Tetragonal YNb2Ni2 from first principles

This crystal was modelled from YTi2Ni2 (I4/mmm) by replacing Ti by Ta, then replacing Ta by Nb.

Method
The geometry is from r2SCAN (our DFT code, 500 eV cutoff) under symmetry constraints. Values from the hybrid HSE06 (our DFT code) and PBEsol (our DFT code) follow a separate relaxation.

Computing times, on virtual CPUs of a shared Intel Xeon server
Method | k-points | One run
r2SCAN (our DFT code) | 9×9×9 | 2.8 min on 1 CPU
r2SCAN (VASP) | 9×9×9 | not given
PBEsol (our DFT code) | 9×9×9 | 96 s on 1 CPU
r2SCAN+rVV10 (our DFT code) | 9×9×9 | 93 s on 1 CPU
HSE06 (our DFT code) | 7×7×7 | 2.7 min on 4 CPUs
RPA@r2SCAN (VASP) | n/a | not given
PBEsol+DMFT (w2dynamics) | 10×10×10 | not given
One run is the wall time to compute the 5-atom cell from scratch, at fixed geometry with those k-points, plus any analysis of its bands, orbitals and charges, which differs between methods. The RPA's time for a cell covers about twenty starts of its program, on the primitive cell and several k-meshes, which count as one run. DMFT's k-points and times are for primitive cells, which can have fewer atoms, and one run covers its bands and all the iterations of its loop.

A machine-learned potential finds that this structure, once disturbed, distorts and gains at least 16 meV per atom. The properties listed below are for a state with no moment on Ni. HSE06 tends to make a metal's bands too wide and its moments too large, so a GGA is often nearer to measurement. The density of states is a broadened average over interpolated bands, and can be 20% or more from the value at the Fermi level itself.

Properties
Property | Method and value
Formation energy (eV/atom) | r2SCAN gives −0.055, HSE06 gives 0.005, PBEsol gives −0.069
Volume per atom (Å³) | r2SCAN gives 17.83, HSE06 gives 17.68, PBEsol gives 17.37
Density of states at E_F (states/eV per atom) | r2SCAN gives 1.37, HSE06 gives 1.04, PBEsol gives 1.41
Highest phonon at Γ (cm⁻¹) | r2SCAN gives 243, PBEsol gives 260

It has no band gap in r2SCAN, and the states at the Fermi level are mainly Nb d and Ni d. It has none in HSE06 either. Dynamical mean-field theory (PBEsol+DMFT in w2dynamics; U = 3 eV and J = 0.48 eV on Nb d; U = 8.5 eV and J = 0.93 eV on Ni d) describes the paramagnet at 600 K. Such results depend on U and J. The paramagnet is a Fermi liquid. It has a mass enhancement of 1.2 and no large unscreened d moment.

Stability
At 0 K, r2SCAN finds it unstable, with imaginary vibration at the zone centre (down to 109i cm⁻¹). The RPA's numerical error is about 5 meV per atom in a crystal with a clear gap and 15 in one without, or at times three times that, so it doesn't resolve smaller differences. Its formation energies count from magnetic elements whose own energies can be 0.1 to 0.2 eV per atom off. In RPA@r2SCAN (VASP), at the r2SCAN geometry, this crystal's formation energy from the elements is −0.039 eV/atom.

Structure
The crystal is tetragonal (I4/mmm). Its primitive cell in POSCAR format:
YNb2Ni2
1.0
-3.9945 0 0
0 3.9945 0
1.9972 -1.9972 -5.5879
Nb Ni Y
2 2 1
Direct
0.75 0.25 0.5
0.25 0.75 0.5
0.6022 0.6022 0.2044
0.3978 0.3978 0.7956
0 0 0